Crystal record: W4Ag (I4/mmm)

The starting structure is that of W (Im-3m), with 1/5 of the W replaced by Ag in one ordered arrangement.

The geometry is from PBEsol (VASP, 450 eV cutoff) under symmetry constraints. Values from the machine-learned potential MACE-MPA-0 follow a separate relaxation.

Computing times, on virtual CPUs of a shared server
Method | k-points | One run
PBEsol (VASP) | 11×11×11 | 4.1 min on 1 CPU
MACE-MPA-0 | n/a | under 1 s on 1 CPU
One run is the wall time to compute the 5-atom cell from scratch, at fixed geometry with those k-points, plus any analysis of its bands, orbitals and charges, which differs between methods.

The density of states is a broadened average over interpolated bands, and can be 20% or more from the value at the Fermi level itself.

The crystal is tetragonal (I4/mmm). Its primitive cell in JSON:
{"lattice_angstrom": [[0.0, -3.2244, 0.0], [-3.2244, 0.0, 0.0], [1.6122, -1.6122, -7.6875]], "species": ["Ag", "W", "W", "W", "W"], "fractional": [[0.0, 0.0, 0.0], [0.6063, 0.3937, 0.7874], [0.1968, 0.8032, 0.6065], [0.8032, 0.1968, 0.3935], [0.3937, 0.6063, 0.2126]]}

At 0 K, PBEsol finds no imaginary vibration at the zone centre. In PBEsol it is unstable against its elements.

Property | PBEsol | MACE-MPA-0
Formation energy (eV/atom) | 0.451 | 0.443
Volume per atom (Å³) | 15.99 | 16.36
Bulk modulus (GPa) | 252 | 222
Density of states at E_F (states/eV per atom) | 0.89 | n/a
Shear modulus (GPa) | 83 | 80
Highest phonon at Γ (cm⁻¹) | 215 | 159

It has no band gap in PBEsol, and the states at the Fermi level are mainly W d. The force field EAM disagrees on the shear modulus, giving 113 GPa.